Mo3Ag2 (R-3m)

Mo3Ag2 was derived from Mo3Co2 (R-3m; itself made from Mo by substitution) by replacing Co by Ag.

How was it computed?
Structure relaxed by PBEsol in our DFT code. Relaxed separately: the hybrid HSE06 (our DFT code) and the machine-learned potential PET-OMat-S.

Computing times, on virtual CPUs of a shared AMD EPYC server
Method | k-points | One run
PBEsol (our DFT code) | 16×16×16 | 86 s on 1 CPU
OFR2 (VASP) | 16×16×16 | not given
r2SCAN (VASP) | 16×16×16 | not given
HSE06 (our DFT code) | 13×13×13 | 59 s on 16 CPUs
PET-OMat-S | n/a | 1.1 s on 1 CPU
One run is the wall time to compute the 5-atom cell from scratch, at fixed geometry with those k-points, plus any analysis of its bands, orbitals and charges, which differs between methods.

A machine-learned potential finds that this structure, once disturbed, distorts and gains at least 168 meV per atom. HSE06 tends to make a metal's bands too wide and its moments too large, so a GGA is often nearer to measurement. The density of states is a broadened average over interpolated bands, and can be 20% or more from the value at the Fermi level itself.

What does the calculation predict?
Property | Method and value
Formation energy (eV/atom) | PBEsol gives 0.372, HSE06 gives 0.502, PET-OMat-S gives 0.382
Volume per atom (Å³) | PBEsol gives 15.89, HSE06 gives 16.25, PET-OMat-S gives 16.56
Density of states at E_F (states/eV per atom) | PBEsol gives 0.90, HSE06 gives 0.59
Highest phonon at Γ (cm⁻¹) | PBEsol gives 251, PET-OMat-S gives 252

It has no band gap in PBEsol, and the states at the Fermi level are mainly Mo d. It has none in HSE06 either.

What is known of its stability?
At 0 K, PBEsol finds it unstable, with imaginary vibration at the zone centre (down to 56i cm⁻¹). In PBEsol it is unstable against its elements.

Where are the atoms?
data_Mo3Ag2
_symmetry_space_group_name_H-M 'R-3m'
_symmetry_Int_Tables_number 166
_cell_length_a 2.756
_cell_length_b 2.756
_cell_length_c 36.24
_cell_angle_alpha 90
_cell_angle_beta 90
_cell_angle_gamma 120
loop_
_atom_site_label
_atom_site_fract_x
_atom_site_fract_y
_atom_site_fract_z
Ag1 0 0 0.2998
Mo1 0 0 0.1014
Mo2 0 0 0.5